Relaxed structures: ZnTe

A uniaxial stress strained ZnTe along [0001]. Positive strain is tensile. The atoms and the rest of the lattice relaxed, so that the only stress is the imposed one.

ZnTe (P63mc), -1% uniaxial strain along [0001], relaxed in PBEsol (GPAW):
{"group": "P6_3mc", "cell": {"a": 4.285, "c": 13.876}, "sites": [["Te", "2a", 0, 0, 0.3124], ["Te", "2b", "1/3", "2/3", 0.5619], ["Zn", "2a", 0, 0, 0.0002], ["Zn", "2b", "1/3", "2/3", 0.7506]]}

ZnTe (P63mc), -0.5% uniaxial strain along [0001], relaxed in PBEsol (GPAW):
{"group": "P6_3mc", "cell": {"a": 4.28, "c": 13.946}, "sites": [["Te", "2a", 0, 0, 0.3127], ["Te", "2b", "1/3", "2/3", 0.5622], ["Zn", "2a", 0, 0, 0.4999], ["Zn", "2b", "1/3", "2/3", 0.7503]]}

ZnTe (P63mc), +0.5% uniaxial strain along [0001], relaxed in PBEsol (GPAW):
{"group": "P6_3mc", "cell": {"a": 4.27, "c": 14.086}, "sites": [["Te", "2a", 0, 0, 0.3132], ["Te", "2b", "1/3", "2/3", 0.5627], ["Zn", "2a", 0, 0, 0.4994], ["Zn", "2b", "1/3", "2/3", 0.7498]]}

ZnTe (P63mc), +1% uniaxial strain along [0001], relaxed in PBEsol (GPAW):
{"group": "P6_3mc", "cell": {"a": 4.266, "c": 14.156}, "sites": [["Te", "2a", 0, 0, 0.3134], ["Te", "2b", "1/3", "2/3", 0.5629], ["Zn", "2a", 0, 0, 0.4991], ["Zn", "2b", "1/3", "2/3", 0.7495]]}

ZnTe (P63mc), +1% uniaxial strain along [0001], other dimensions held, relaxed in PBEsol (GPAW):
{"group": "P6_3mc", "cell": {"a": 4.275, "c": 14.156}, "sites": [["Te", "2a", 0, 0, 0.3133], ["Te", "2b", "1/3", "2/3", 0.5628], ["Zn", "2a", 0, 0, 0.4992], ["Zn", "2b", "1/3", "2/3", 0.7496]]}
